SrGaSb (P3m1)

The starting structure is a calculated one from the Alexandria database (agm001267773).

r2SCAN: meta-GGA DFT (VASP), gave the structure
PBEsol: plane-wave DFT (Quantum ESPRESSO), relaxed for itself
PET-OMat-S+D3(BJ): machine-learned potential, relaxed for itself
GLLB-SC: DFT with a model potential (GPAW), at the r2SCAN geometry

Computing times, on virtual CPUs of a shared Intel Xeon server
Method | k-points | One run
r2SCAN (VASP) | 7×7×6 | not given
r2SCAN (GPAW) | 7×7×6 | 68 s on 2 CPUs
PBEsol (Quantum ESPRESSO) | 7×7×6 | not given
GLLB-SC (GPAW) | 7×7×6 | 28 s on 2 CPUs
TASK (GPAW) | 7×7×6 | 50 s on 2 CPUs
HSE06 (VASP) | 4×4×3 | not given
PET-OMat-S+D3(BJ) | n/a | under 1 s on 1 CPU
One run is the wall time to compute the 3-atom cell from scratch, at fixed geometry with those k-points, plus any analysis of its bands, orbitals and charges, which differs between methods.

Spin-orbit coupling is left out of the properties listed below, though the crystal holds Sb.

The crystal is trigonal (P3m1). Its primitive cell in extended XYZ format, in Å:
3
Lattice="4.4385 0 0 -2.2193 3.8439 0 0 0 5.2072" pbc="T T T"
Ga 0 2.563 1.874
Sr 0 0 0.007
Sb 2.219 1.281 3.006

At 0 K, PBEsol finds no imaginary vibration at the zone centre.

Property | r2SCAN | PBEsol | PET-OMat-S+D3(BJ) | GLLB-SC
Band gap (eV) | 0.32 | 0.15 | n/a | 0.48
Formation energy (eV/atom) | −0.747 | −0.637 | −0.644 | n/a
Volume per atom (Å³) | 29.61 | 28.41 | 28.67 | n/a
Bulk modulus (GPa) | n/a | 41 | 40 | n/a
Harmonic-mean electron mass (m_e) | 0.283 | n/a | n/a | 0.292
Harmonic-mean hole mass (m_e) | 0.26 | n/a | n/a | 0.23
Shear modulus (GPa) | n/a | 20 | 18 | n/a
Debye temperature from elasticity (K) | n/a | 210 | 197 | n/a
Highest TO phonon at Γ (cm⁻¹) | n/a | 174 | 173 | n/a

In r2SCAN the gap is indirect; the valence edge is mainly Sb p and Ga s.